Relaxed structures: CoAgAl

Films of CoAgAl with (11-20) faces were cut to different thicknesses. Each has the bulk's composition, and bare surfaces. The in-plane lattice was held at the bulk's, and all atoms relaxed.

The (11-20) surface of CoAgAl (P3m1), 4.2 Å film, spin-polarized, relaxed in PBE (VASP):
9
Lattice="6.392 0 0 0 4.8588 0 0 0 15.8038" pbc="T T F"
Ag 4.22 3.976 6.413
Al 0.193 2.483 6.456
Co 2.006 0.846 6.804
Ag 4.334 1.596 7.902
Co 1.994 3.259 7.902
Al 0.011 4.828 7.902
Co 2.006 0.846 9
Al 0.193 2.483 9.348
Ag 4.22 3.976 9.391

The (11-20) surface of CoAgAl (P3m1), 5.6 Å film, spin-polarized, relaxed in PBE (VASP):
12
Lattice="6.392 0 0 0 4.8588 0 0 0 17.2057" pbc="T T F"
Ag 4.202 4.048 6.403
Al 0.197 2.405 6.484
Co 2.023 0.842 7.03
Ag 4.333 1.666 7.802
Al 0.023 4.774 7.83
Co 2.006 3.271 7.864
Co 2.006 0.842 9.342
Al 0.023 2.344 9.376
Ag 4.333 4.096 9.404
Co 2.023 3.272 10.176
Al 0.197 4.834 10.722
Ag 4.202 1.618 10.803

The (11-20) surface of CoAgAl (P3m1), 7.0 Å film, spin-polarized, relaxed in PBE (VASP):
15
Lattice="6.392 0 0 0 4.8588 0 0 0 18.6077" pbc="T T F"
Al 0.245 2.433 6.447
Ag 4.194 4.019 6.381
Co 2.032 0.827 7.024
Ag 4.346 1.656 7.79
Al 0.014 4.785 7.839
Co 1.995 3.261 7.953
Co 1.969 0.842 9.304
Al 0.127 2.414 9.304
Ag 4.209 4.083 9.304
Co 1.995 3.261 10.655
Ag 4.346 1.656 10.817
Al 0.014 4.785 10.768
Co 2.032 0.827 11.583
Al 0.245 2.433 12.16
Ag 4.194 4.019 12.227
